Relaxed structures: HfZrSi2O8

In HfZrSi2O8, one Si atom in 6 (site 1 of 2) was replaced by B, Al or Ti. All runs used one cell of 36 atoms, in which the atoms and the lattice relaxed.

B substituting for Si (site 1 of 2) in HfZrSi2O8 (I-4m2), 1 in 6, spin-polarized, relaxed in PBEsol (VASP):
{"group": "I-4m2", "cell": {"a": 6.575, "c": 17.714}, "sites": [["B", "2b", 0, 0, 0.5], ["Hf", "2c", 0, 0.5, 0.25], ["Hf", "4f", 0, 0.5, 0.581], ["O", "8i", 0, 0.1748, 0.5538], ["O", "8i", 0, 0.1864, 0.8937], ["O", "8i", 0, 0.1868, 0.2273], ["O", "8i", 0, 0.3152, 0.0222], ["O", "8i", 0, 0.3158, 0.3563], ["O", "8i", 0, 0.3162, 0.6875], ["Si", "2d", 0, 0.5, 0.75], ["Si", "4e", 0, 0, 0.1674], ["Si", "4f", 0, 0.5, 0.0829], ["Zr", "2a", 0, 0, 0], ["Zr", "4e", 0, 0, 0.3376]]}

Al substituting for Si (site 1 of 2) in HfZrSi2O8 (I-4m2), 1 in 6, spin-polarized, relaxed in PBEsol (VASP):
{"group": "I-4m2", "cell": {"a": 6.597, "c": 18.082}, "sites": [["Al", "2b", 0, 0, 0.5], ["Hf", "2c", 0, 0.5, 0.25], ["Hf", "4f", 0, 0.5, 0.5862], ["O", "8i", 0, 0.185, 0.8928], ["O", "8i", 0, 0.1869, 0.2268], ["O", "8i", 0, 0.1925, 0.5652], ["O", "8i", 0, 0.3152, 0.6908], ["O", "8i", 0, 0.3154, 0.0222], ["O", "8i", 0, 0.3174, 0.3562], ["Si", "2d", 0, 0.5, 0.75], ["Si", "4e", 0, 0, 0.1674], ["Si", "4f", 0, 0.5, 0.0825], ["Zr", "2a", 0, 0, 0], ["Zr", "4e", 0, 0, 0.3349]]}

Ti substituting for Si (site 1 of 2) in HfZrSi2O8 (I-4m2), 1 in 6, relaxed in PBEsol (VASP):
{"group": "I-4m2", "cell": {"a": 6.619, "c": 18.118}, "sites": [["Hf", "2c", 0, 0.5, 0.25], ["Hf", "4f", 0, 0.5, 0.5875], ["O", "8i", 0, 0.1852, 0.8929], ["O", "8i", 0, 0.1858, 0.2268], ["O", "8i", 0, 0.1953, 0.5672], ["O", "8i", 0, 0.316, 0.6909], ["O", "8i", 0, 0.3164, 0.0222], ["O", "8i", 0, 0.3166, 0.3558], ["Si", "2d", 0, 0.5, 0.75], ["Si", "4e", 0, 0, 0.1667], ["Si", "4f", 0, 0.5, 0.083], ["Ti", "2b", 0, 0, 0.5], ["Zr", "2a", 0, 0, 0], ["Zr", "4e", 0, 0, 0.3314]]}
